Relaxed structures: ZnSiN2

Biaxial strain was applied to ZnSiN2 in the (001) plane. Positive strain is tensile. Indices refer to the conventional cell of the ordered crystal (I-42d). The atoms and the rest of the lattice relaxed, so that the only stress is the imposed one.

ZnSiN2 (I-42d), relaxed in BEEF-vdW (VASP):
{"group": "I-42d", "cell": {"a": 4.498, "c": 8.361}, "sites": [["N", "8d", 0.1902, 0.75, 0.625], ["Si", "4b", 0, 0, 0.5], ["Zn", "4a", 0, 0, 0]]}

ZnSiN2 (I-42d), -1.2% biaxial strain in the (001) plane, relaxed in r2SCAN (VASP):
{"group": "I-42d", "cell": {"a": 4.39, "c": 8.407}, "sites": [["N", "8d", 0.1942, 0.75, 0.625], ["Si", "4b", 0, 0, 0.5], ["Zn", "4a", 0, 0, 0]]}

ZnSiN2 (I-42d), -1.2% biaxial strain in the (001) plane, relaxed in PBEsol (VASP):
{"group": "I-42d", "cell": {"a": 4.378, "c": 8.448}, "sites": [["N", "8d", 0.1968, 0.75, 0.625], ["Si", "4b", 0, 0, 0.5], ["Zn", "4a", 0, 0, 0]]}

ZnSiN2 (I-42d), -1.2% biaxial strain in the (001) plane, relaxed in BEEF-vdW (VASP):
{"group": "I-42d", "cell": {"a": 4.444, "c": 8.467}, "sites": [["N", "8d", 0.1911, 0.75, 0.625], ["Si", "4b", 0, 0, 0.5], ["Zn", "4a", 0, 0, 0]]}

ZnSiN2 (I-42d), +1.2% biaxial strain in the (001) plane, relaxed in r2SCAN (VASP):
{"group": "I-42d", "cell": {"a": 4.497, "c": 8.189}, "sites": [["N", "8d", 0.1924, 0.75, 0.625], ["Si", "4b", 0, 0, 0.5], ["Zn", "4a", 0, 0, 0]]}

ZnSiN2 (I-42d), +1.2% biaxial strain in the (001) plane, relaxed in PBEsol (VASP):
{"group": "I-42d", "cell": {"a": 4.485, "c": 8.227}, "sites": [["N", "8d", 0.1952, 0.75, 0.625], ["Si", "4b", 0, 0, 0.5], ["Zn", "4a", 0, 0, 0]]}

ZnSiN2 (I-42d), +1.2% biaxial strain in the (001) plane, relaxed in BEEF-vdW (VASP):
{"group": "I-42d", "cell": {"a": 4.552, "c": 8.253}, "sites": [["N", "8d", 0.1892, 0.75, 0.625], ["Si", "4b", 0, 0, 0.5], ["Zn", "4a", 0, 0, 0]]}

ZnSiN2 (I-42d), +2.4% biaxial strain in the (001) plane, relaxed in r2SCAN (VASP):
{"group": "I-42d", "cell": {"a": 4.55, "c": 8.074}, "sites": [["N", "8d", 0.1915, 0.75, 0.625], ["Si", "4b", 0, 0, 0.5], ["Zn", "4a", 0, 0, 0]]}

ZnSiN2 (I-42d), +2.4% biaxial strain in the (001) plane, relaxed in PBEsol (VASP):
{"group": "I-42d", "cell": {"a": 4.538, "c": 8.111}, "sites": [["N", "8d", 0.1943, 0.75, 0.625], ["Si", "4b", 0, 0, 0.5], ["Zn", "4a", 0, 0, 0]]}

ZnSiN2 (I-42d), +2.4% biaxial strain in the (001) plane, relaxed in BEEF-vdW (VASP):
{"group": "I-42d", "cell": {"a": 4.606, "c": 8.143}, "sites": [["N", "8d", 0.1883, 0.75, 0.625], ["Si", "4b", 0, 0, 0.5], ["Zn", "4a", 0, 0, 0]]}

ZnSiN2 (I-42d), +2.4% biaxial strain in the (001) plane, other dimensions held, relaxed in r2SCAN (VASP):
{"group": "I-42d", "cell": {"a": 4.55, "c": 8.3}, "sites": [["N", "8d", 0.1903, 0.75, 0.625], ["Si", "4b", 0, 0, 0.5], ["Zn", "4a", 0, 0, 0]]}

ZnSiN2 (I-42d), +2.4% biaxial strain in the (001) plane, other dimensions held, relaxed in PBEsol (VASP):
{"group": "I-42d", "cell": {"a": 4.538, "c": 8.338}, "sites": [["N", "8d", 0.1931, 0.75, 0.625], ["Si", "4b", 0, 0, 0.5], ["Zn", "4a", 0, 0, 0]]}

ZnSiN2 (I-42d), +2.4% biaxial strain in the (001) plane, other dimensions held, relaxed in BEEF-vdW (VASP):
{"group": "I-42d", "cell": {"a": 4.606, "c": 8.361}, "sites": [["N", "8d", 0.1871, 0.75, 0.625], ["Si", "4b", 0, 0, 0.5], ["Zn", "4a", 0, 0, 0]]}
